Relaxed structures: GeSiO4

In GeSiO4, every Si atom was replaced by Ti, Sn or Hf. Each began in the structure of GeSiO4, and the atoms and the lattice relaxed within its symmetry.

GeTiO4 (P21), relaxed in PBE (VASP):
{"group": "P2_1", "cell": {"a": 5.617, "b": 9.27, "c": 5.682, "beta": 119.34}, "sites": [["Ge", "2a", 0.3999, 0.0622, 0.6659], ["O", "2a", 0.0931, 0.9662, 0.5491], ["O", "2a", 0.3409, 0.247, 0.6798], ["O", "2a", 0.3624, 0.5002, 0.0108], ["O", "2a", 0.4664, 0.5371, 0.5532], ["Ti", "2a", 0.2698, 0.4373, 0.6741]]}

GeSnO4 (P21), relaxed in PBE (VASP):
{"group": "P2_1", "cell": {"a": 5.417, "b": 9.144, "c": 5.449, "beta": 119.06}, "sites": [["Ge", "2a", 0.2925, 0.0642, 0.747], ["O", "2a", 0.0286, 0.5239, 0.2574], ["O", "2a", 0.2934, 0.2318, 0.5937], ["O", "2a", 0.3394, 0.9298, 0.5373], ["O", "2a", 0.4342, 0.5613, 0.9001], ["Sn", "2a", 0.3672, 0.4388, 0.5769]]}

GeHfO4 (P21), relaxed in PBE (VASP):
{"group": "P2_1", "cell": {"a": 6.008, "b": 9.801, "c": 6.014, "beta": 119.94}, "sites": [["Ge", "2a", 0.3518, 0.0625, 0.6673], ["Hf", "2a", 0.315, 0.4378, 0.6663], ["O", "2a", 0.0416, 0.9934, 0.5169], ["O", "2a", 0.3332, 0.2408, 0.6671], ["O", "2a", 0.4759, 0.5034, 0.0159], ["O", "2a", 0.4914, 0.5122, 0.4987]]}

GeTiO4 (P21), held on the lattice of GeSiO4, relaxed in PBE (VASP):
{"group": "P2_1", "cell": {"a": 5.045, "b": 8.525, "c": 5.157, "beta": 119.29}, "sites": [["Ge", "2a", 0.4953, 0.0655, 0.6682], ["O", "2a", 0.1756, 0.5019, 0.0116], ["O", "2a", 0.2113, 0.9265, 0.6046], ["O", "2a", 0.3655, 0.2464, 0.7169], ["O", "2a", 0.4063, 0.5777, 0.613], ["Ti", "2a", 0.184, 0.432, 0.6827]]}
